Relaxed structures: WMoGeSi3

In WMoGeSi3, one Ge atom in 4 was replaced by In or Sb. All runs used one cell of 24 atoms, in which the atoms and the lattice relaxed.

In substituting for Ge in WMoGeSi3 (P4mm), 1 in 4, relaxed in PBEsol (VASP):
{"group": "I4mm", "cell": {"a": 6.468, "c": 16.066}, "sites": [["Ge", "2a", 0, 0, 0.8325], ["Ge", "4b", 0, 0.5, 0.3317], ["In", "2a", 0, 0, 0.3354], ["Mo", "2a", 0, 0, 0.0023], ["Mo", "2a", 0, 0, 0.5043], ["Mo", "4b", 0, 0.5, 0.0012], ["Si", "2a", 0, 0, 0.1662], ["Si", "2a", 0, 0, 0.6642], ["Si", "4b", 0, 0.5, 0.1644], ["Si", "8c", 0.2476, 0.2476, 0.9234], ["Si", "8c", 0.2494, 0.2494, 0.5831], ["W", "8c", 0.2446, 0.2446, 0.7436]]}

Sb substituting for Ge in WMoGeSi3 (P4mm), 1 in 4, relaxed in PBEsol (VASP):
{"group": "I4mm", "cell": {"a": 6.49, "c": 15.992}, "sites": [["Ge", "2a", 0, 0, 0.8314], ["Ge", "4b", 0, 0.5, 0.3318], ["Mo", "2a", 0, 0, 0.0021], ["Mo", "2a", 0, 0, 0.5025], ["Mo", "4b", 0, 0.5, 0.0009], ["Sb", "2a", 0, 0, 0.3339], ["Si", "2a", 0, 0, 0.1623], ["Si", "2a", 0, 0, 0.6643], ["Si", "4b", 0, 0.5, 0.1646], ["Si", "8c", 0.2434, 0.2434, 0.924], ["Si", "8c", 0.2486, 0.2486, 0.5833], ["W", "8c", 0.2471, 0.2471, 0.7448]]}
